Computed properties of Ti7C3N4 (R-3m)

The starting structure is that of TiN (Fm-3m), with 3/7 of the N replaced by C in one ordered arrangement.

Method
Our DFT code relaxed the cell in r2SCAN, with our DFT code's soft PAW datasets, plane waves to 500 eV, Gaussian smearing of 0.1 eV. A copy was also relaxed with the machine-learned potential PET-OMAD-S, the hybrid HSE03 (our DFT code) and the hybrid HSE06 (our DFT code).

Computing times, on virtual CPUs of a shared AMD EPYC server
Method | k-points | One run
r2SCAN (our DFT code) | 11×11×11 | 65 s on 2 CPUs
r2SCAN (VASP) | 11×11×11 | not given
v2-sregTM (VASP) | 11×11×11 | not given
r2SCAN+D3(BJ) (our DFT code) | 11×11×11 | 93 s on 1 CPU
HSE03 (our DFT code) | 10×10×10 | 46 s on 16 CPUs
HSE06 (our DFT code) | 10×10×10 | 44 s on 16 CPUs
PET-OMAD-S | n/a | under 1 s on 1 CPU
One run is the wall time to compute the 14-atom cell from scratch, at fixed geometry with those k-points, plus any analysis of its bands, orbitals and charges, which differs between methods.

The formation energy's elemental references include diamond-cubic C. HSE03 tends to make a metal's bands too wide and its moments too large, so a GGA is often nearer to measurement. HSE06 tends to make a metal's bands too wide and its moments too large, so a GGA is often nearer to measurement. HSE03 is the screened hybrid HSE with about the range that was first printed for it, which is shorter than HSE06's. The density of states is a broadened average over interpolated bands, and can be 20% or more from the value at the Fermi level itself. The k-mesh alone can make changes of about 3% in the density of states, so its trend here is hardly resolved.

Properties
Property | r2SCAN | PET-OMAD-S | HSE03 | HSE06
Formation energy (eV/atom) | −1.596 | −1.567 | n/a | −1.530
Bulk modulus (GPa) | n/a | 261 | n/a | n/a
Density of states within 0.4 eV of E_F (states/eV per atom) | 0.32 | n/a | 0.26 | 0.25

Stability
At 0 K, PBEsol in our DFT code finds no imaginary vibration at the zone centre.

Structure
The crystal is trigonal (R-3m). Its primitive cell in extended XYZ format, in Å:
14
Lattice="1.5098 2.6151 0 -1.5098 2.6151 0 0 -1.7434 17.2868" pbc="T T T"
C 0 3.487 13.594
C 0 1.743 8.643
C 0 0 3.692
N 0 1.743 16.09
N 0 0 11.122
N 0 3.487 6.165
N 0 1.743 1.197
Ti 0 0 0
Ti 0 0 14.819
Ti 0 1.743 12.376
Ti 0 3.487 9.868
Ti 0 0 7.418
Ti 0 1.743 4.911
Ti 0 3.487 2.468